Relaxed structures: Ru2PtNi

In Ru2PtNi, every Pt atom was replaced by Cu or Ag. Each began in the structure of Ru2PtNi, and the atoms and the lattice relaxed within its symmetry.

Ru2PtNi (P4mm), relaxed in r2SCAN (our DFT code):
{"group": "P4mm", "cell": {"a": 2.678, "c": 7.391}, "sites": [["Ni", "1a", 0, 0, 0.0007], ["Pt", "1b", 0.5, 0.5, 0.752], ["Ru", "1a", 0, 0, 0.4809], ["Ru", "1b", 0.5, 0.5, 0.2383]]}

Ru2PtNi (P4mm), relaxed in SCAN (VASP):
{"group": "P4mm", "cell": {"a": 2.649, "c": 7.343}, "sites": [["Ni", "1a", 0, 0, 0.9998], ["Pt", "1b", 0.5, 0.5, 0.7511], ["Ru", "1a", 0, 0, 0.4805], ["Ru", "1b", 0.5, 0.5, 0.2405]]}

Ru2PtNi (P4mm), relaxed in MS1 (VASP):
{"group": "P4mm", "cell": {"a": 2.669, "c": 7.323}, "sites": [["Ni", "1a", 0, 0, 0.9995], ["Pt", "1b", 0.5, 0.5, 0.7526], ["Ru", "1a", 0, 0, 0.4841], ["Ru", "1b", 0.5, 0.5, 0.2358]]}

Ru2CuNi (P4mm), relaxed in r2SCAN (our DFT code):
{"group": "P4mm", "cell": {"a": 2.647, "c": 7.061}, "sites": [["Cu", "1b", 0.5, 0.5, 0.7561], ["Ni", "1a", 0, 0, 0.9864], ["Ru", "1a", 0, 0, 0.492], ["Ru", "1b", 0.5, 0.5, 0.2373]]}

Ru2CuNi (P4mm), relaxed in PBEsol (our DFT code):
{"group": "P4mm", "cell": {"a": 2.635, "c": 7.046}, "sites": [["Cu", "1b", 0.5, 0.5, 0.7554], ["Ni", "1a", 0, 0, 0.9868], ["Ru", "1a", 0, 0, 0.4924], ["Ru", "1b", 0.5, 0.5, 0.2373]]}

Ru2CuNi (P4mm), relaxed in SCAN (VASP):
{"group": "P4mm", "cell": {"a": 2.627, "c": 7.018}, "sites": [["Cu", "1b", 0.5, 0.5, 0.7551], ["Ni", "1a", 0, 0, 0.9869], ["Ru", "1a", 0, 0, 0.4893], ["Ru", "1b", 0.5, 0.5, 0.2405]]}

Ru2CuNi (P4mm), relaxed in MS1 (VASP):
{"group": "P4mm", "cell": {"a": 2.642, "c": 7.021}, "sites": [["Cu", "1b", 0.5, 0.5, 0.7563], ["Ni", "1a", 0, 0, 0.9861], ["Ru", "1a", 0, 0, 0.4934], ["Ru", "1b", 0.5, 0.5, 0.2361]]}

Ru2AgNi (P4mm), relaxed in r2SCAN (our DFT code):
{"group": "P4mm", "cell": {"a": 2.701, "c": 7.538}, "sites": [["Ag", "1b", 0.5, 0.5, 0.7556], ["Ni", "1a", 0, 0, 0.0097], ["Ru", "1a", 0, 0, 0.4669], ["Ru", "1b", 0.5, 0.5, 0.2397]]}

Ru2AgNi (P4mm), relaxed in PBEsol (our DFT code):
{"group": "P4mm", "cell": {"a": 2.685, "c": 7.489}, "sites": [["Ag", "1b", 0.5, 0.5, 0.7549], ["Ni", "1a", 0, 0, 0.0083], ["Ru", "1a", 0, 0, 0.4692], ["Ru", "1b", 0.5, 0.5, 0.2395]]}

Ru2AgNi (P4mm), relaxed in SCAN (VASP):
{"group": "P4mm", "cell": {"a": 2.681, "c": 7.498}, "sites": [["Ag", "1b", 0.5, 0.5, 0.7553], ["Ni", "1a", 0, 0, 0.0101], ["Ru", "1a", 0, 0, 0.4643], ["Ru", "1b", 0.5, 0.5, 0.2422]]}

Ru2AgNi (P4mm), relaxed in MS1 (VASP):
{"group": "P4mm", "cell": {"a": 2.692, "c": 7.512}, "sites": [["Ag", "1b", 0.5, 0.5, 0.7551], ["Ni", "1a", 0, 0, 0.0089], ["Ru", "1a", 0, 0, 0.4687], ["Ru", "1b", 0.5, 0.5, 0.2391]]}

Ru2CuNi (P4mm), held on the lattice of Ru2PtNi, relaxed in r2SCAN (our DFT code):
{"group": "P4mm", "cell": {"a": 2.678, "c": 7.391}, "sites": [["Cu", "1b", 0.5, 0.5, 0.7537], ["Ni", "1a", 0, 0, 0.9917], ["Ru", "1a", 0, 0, 0.4855], ["Ru", "1b", 0.5, 0.5, 0.241]]}

Ru2CuNi (P4mm), held on the lattice of Ru2PtNi, relaxed in PBEsol (our DFT code):
{"group": "P4mm", "cell": {"a": 2.665, "c": 7.367}, "sites": [["Cu", "1b", 0.5, 0.5, 0.7529], ["Ni", "1a", 0, 0, 0.992], ["Ru", "1a", 0, 0, 0.4863], ["Ru", "1b", 0.5, 0.5, 0.2407]]}

Ru2CuNi (P4mm), held on the lattice of Ru2PtNi, relaxed in SCAN (VASP):
{"group": "P4mm", "cell": {"a": 2.649, "c": 7.343}, "sites": [["Cu", "1b", 0.5, 0.5, 0.7541], ["Ni", "1a", 0, 0, 0.9914], ["Ru", "1a", 0, 0, 0.4832], ["Ru", "1b", 0.5, 0.5, 0.2432]]}

Ru2CuNi (P4mm), held on the lattice of Ru2PtNi, relaxed in MS1 (VASP):
{"group": "P4mm", "cell": {"a": 2.669, "c": 7.324}, "sites": [["Cu", "1b", 0.5, 0.5, 0.7533], ["Ni", "1a", 0, 0, 0.991], ["Ru", "1a", 0, 0, 0.4877], ["Ru", "1b", 0.5, 0.5, 0.2399]]}
